Crystal record: MnCd2Ge (P-42m)

The starting structure is that of Li2MgSi (P-43m), with Mg replaced by Mn, Li replaced by Cd, and Si replaced by Ge.

Method
VASP relaxed the atoms and the lattice in PBE, with PBE PAW potentials (Mn_pv, Ge_d, Cd), a 520 eV cutoff, Gaussian smearing of 0.1 eV and 4×4×4 k-points along the computed cell's own vectors. The spins are collinear and spin–orbit coupling is left out, so no moment has an orbital part. An atom's moment is the part within a sphere round it, so the atoms' moments needn't add up to the cell's. In a test, such moments on V to Ni lay typically 0.2 to 0.4 μB from measured ordered moments. In a test, a search of spin orders like the one below ended with antiparallel spins for three in four known antiferromagnets, and with parallel ones for seven in eight ferromagnets.

Computing times, on virtual CPUs of a shared server
Method | k-points | Work | Runs | Total CPU time
PBE (VASP) | 4×4×4 | 1 cell of 16 atoms, relaxed | 18 | 8 h
A total includes any relaxation, mostly from another method's geometry, and further runs for band edges, spin states, other properties or references, whose cells and meshes can differ.

A machine-learned potential finds that the relaxed structure, once disturbed, distorts and gains about 84 meV per atom or more. The PBE formation energy is against the pure elements, each relaxed by the same method, and has no fitted corrections. In a test on known compounds, such values lay typically 0.05 eV per atom from measured enthalpies, and over 0.18 in one case of ten.

Results
Net spin moment of the 16-atom cell: PBE gives 6.36 μB
Formation energy: PBE gives 0.200 eV/atom
Volume: PBE gives 19.30 Å³ per atom

In PBE the state given has antiparallel spins that don't cancel, and no gap or one of under 0.1 eV. Its spins started with sizes of 4 μB on Mn. The crystal was first relaxed from a start with parallel spins, and two other patterns of signs were then tried at that geometry. The lower lay 53 meV per atom of Mn below the first state, so it was relaxed in its turn and is the one given. The first had parallel spins, with a net moment of 12.85 μB for this cell. An order that wasn't tried may lie lower. The relaxation kept the symmetry of the atoms and their starting spins. Any distortions of under 0.02 Å were then averaged out. The crystal started in the space group P-43m and ended in P-42m. That change may belong to this one state at 0 K, and need not be seen in a sample.

As the formation energy is positive, the crystal is unstable against its elements in this method.

Structure
The crystal is tetragonal (P-42m). Its 16-atom cell in JSON:
{"lattice_angstrom": [[8.6592, 0.0, 0.0], [0.0, 5.9722, 0.0], [0.0, 0.0, 5.9722]], "species": ["Mn", "Mn", "Mn", "Mn", "Ge", "Ge", "Ge", "Ge", "Cd", "Cd", "Cd", "Cd", "Cd", "Cd", "Cd", "Cd"], "fractional": [[0.0, 0.0, 0.0], [0.0, 0.0, 0.5], [0.0, 0.5, 0.0], [0.5, 0.0, 0.0], [0.8014, 0.769, 0.231], [0.8014, 0.231, 0.769], [0.1986, 0.769, 0.769], [0.1986, 0.231, 0.231], [0.5, 0.5, 0.5], [0.5, 0.5, 0.0], [0.5, 0.0, 0.5], [0.0, 0.5, 0.5], [0.2468, 0.2478, 0.7522], [0.2468, 0.7522, 0.2478], [0.7532, 0.2478, 0.2478], [0.7532, 0.7522, 0.7522]]}

Spin moments in μB, in the same order of atoms:
PBE: 3.22 3.47 3.47 −3.82 −0.05 −0.05 −0.05 −0.05 −0.02 0.03 0.03 −0.02 0.00 0.00 0.00 0.00